Ca2MnSbO6 (C2/m)

The starting structure is a calculated one from the Alexandria database (agm002364708).

We optimised the atoms and lattice with plane-wave HSE06 in our DFT code, keeping the symmetry. We then ran vdW-DF-cx+U (VASP; U = 4 eV on Mn d) on the result. For comparison we relaxed it with r2SCAN (our DFT code).

Computing times, on virtual CPUs of a shared AMD EPYC server
Method | k-points | One run
HSE06 (our DFT code) | 6×6×6 | 90 s on 6 CPUs
r2SCAN (our DFT code) | 6×6×6 | 2.2 min on 1 CPU
vdW-DF-cx+U (VASP) | 6×6×6 | not given
r2SCAN+rVV10 (our DFT code) | 6×6×6 | 74 s on 1 CPU
r2SCANh (our DFT code) | 4×4×3 | 86 s on 2 CPUs
PBEsol+DMFT (w2dynamics) | 8×8×8 | not given
One run is the wall time to compute the 10-atom cell from scratch, at fixed geometry with those k-points, plus any analysis of its bands, orbitals and charges, which differs between methods. DMFT's k-points and times are for primitive cells, which can have fewer atoms, and one run covers its bands and all the iterations of its loop.

Spin-orbit coupling is left out of the properties listed below, though the crystal holds Sb. The formation energy's elemental references include antiferromagnetic fcc Mn. Bulk Ca2MnSbO6 was computed with parallel spins. At its relaxed geometry under PBEsol, the lower of two antiparallel starts ends about 25 meV per magnetic atom lower, so the moment, gap and stability given are not the ground state's.

The crystal is monoclinic (C2/m). Its primitive cell in extended XYZ format, in Å:
10
Lattice="-2.5816 -2.6939 -4.093 -2.5816 2.6939 -4.093 5.3668 0 0.0145" pbc="T T T"
O 0.576 0 -2.205
O -0.373 0 -5.966
O 1.479 -1.371 -4.532
O -1.275 1.371 -3.64
O -1.275 -1.371 -3.64
O 1.479 1.371 -4.532
Ca 2.856 0 -2.053
Ca -2.653 0 -6.119
Mn 0 0 0
Sb 0.102 0 -4.086

Property | HSE06 | r2SCAN | vdW-DF-cx+U
Band gap (eV) | 2.58 | 0.74 | 1.30
Formation energy (eV/atom) | −2.283 | −2.477 | n/a
Spin moment per atom (μB) | 0.40 | 0.40 | 0.40
Volume per atom (Å³) | 11.81 | 11.81 | n/a

Dynamical mean-field theory (PBEsol+DMFT in w2dynamics; U = 6.8 eV and J = 0.76 eV on Mn d; a static U of 8 eV on O p and 2 eV on Sb p) describes the paramagnet at 600 K. Such results depend on U and J, and a gap is typically 0.6 eV off. The paramagnet is an insulator, whose states are 61% Mn d just below the gap and 61% just above. It has a gap of about 1.8 eV and unscreened d moments of up to 3.9 μB.

At 0 K, PBEsol in our DFT code finds no imaginary vibration at the zone centre, though the machine-learned potential PET-OMat-S+D3(BJ) finds it unstable, with imaginary vibration in a supercell of 80 atoms (down to 125i cm⁻¹).